Relaxed structures: TaWMo4RuIr

In TaWMo4RuIr, every Ru atom was replaced by Co, Cu or Rh. Each began in the structure of TaWMo4RuIr, and the atoms and the lattice relaxed within its symmetry.

TaWMo4CoIr (Pmm2), spin-polarized, relaxed in PBEsol:
{"group": "Pmm2", "cell": {"a": 4.901, "b": 4.904, "c": 4.978}, "sites": [["Co", "1a", 0, 0, 0.9929], ["Ir", "1d", 0.5, 0.5, 0.5056], ["Mo", "2e", 0.2462, 0, 0.4938], ["Mo", "2h", 0.5, 0.2475, 0.0054], ["Ta", "1b", 0, 0.5, 0.753], ["W", "1b", 0, 0.5, 0.25]]}

TaWMo4CoIr (Pmm2), spin-polarized, relaxed in HSE06:
{"group": "Pmm2", "cell": {"a": 4.898, "b": 4.946, "c": 5.023}, "sites": [["Co", "1a", 0, 0, 0.0001], ["Ir", "1d", 0.5, 0.5, 0.4997], ["Mo", "2e", 0.246, 0, 0.4974], ["Mo", "2h", 0.5, 0.2512, 0.0031], ["Ta", "1b", 0, 0.5, 0.75], ["W", "1b", 0, 0.5, 0.2491]]}

TaWMo4CuIr (Pmm2), relaxed in PBEsol:
{"group": "Pmm2", "cell": {"a": 4.909, "b": 4.924, "c": 4.994}, "sites": [["Cu", "1a", 0, 0, 0.997], ["Ir", "1d", 0.5, 0.5, 0.5028], ["Mo", "2e", 0.2468, 0, 0.494], ["Mo", "2h", 0.5, 0.2494, 0.0052], ["Ta", "1b", 0, 0.5, 0.7508], ["W", "1b", 0, 0.5, 0.2509]]}

TaWMo4CuIr (Pmm2), relaxed in HSE06:
{"group": "Pmm2", "cell": {"a": 4.901, "b": 4.923, "c": 5.042}, "sites": [["Cu", "1a", 0, 0, 0.9915], ["Ir", "1d", 0.5, 0.5, 0.5083], ["Mo", "2e", 0.2435, 0, 0.4886], ["Mo", "2h", 0.5, 0.2511, 0.0115], ["Ta", "1b", 0, 0.5, 0.7494], ["W", "1b", 0, 0.5, 0.2505]]}

TaWMo4RhIr (Pmm2), relaxed in PBEsol:
{"group": "Pmm2", "cell": {"a": 4.946, "b": 4.946, "c": 5.02}, "sites": [["Ir", "1d", 0.5, 0.5, 0.5094], ["Mo", "2e", 0.2492, 0, 0.491], ["Mo", "2h", 0.5, 0.251, 0.0083], ["Rh", "1a", 0, 0, 0.9895], ["Ta", "1b", 0, 0.5, 0.751], ["W", "1b", 0, 0.5, 0.2515]]}

TaWMo4RhIr (Pmm2), relaxed in HSE06:
{"group": "Pmm2", "cell": {"a": 4.938, "b": 4.944, "c": 5.046}, "sites": [["Ir", "1d", 0.5, 0.5, 0.4841], ["Mo", "2f", 0.2523, 0.5, 0.9873], ["Mo", "2g", 0, 0.2486, 0.5132], ["Rh", "1a", 0, 0, 0.0175], ["Ta", "1c", 0.5, 0, 0.249], ["W", "1c", 0.5, 0, 0.7485]]}
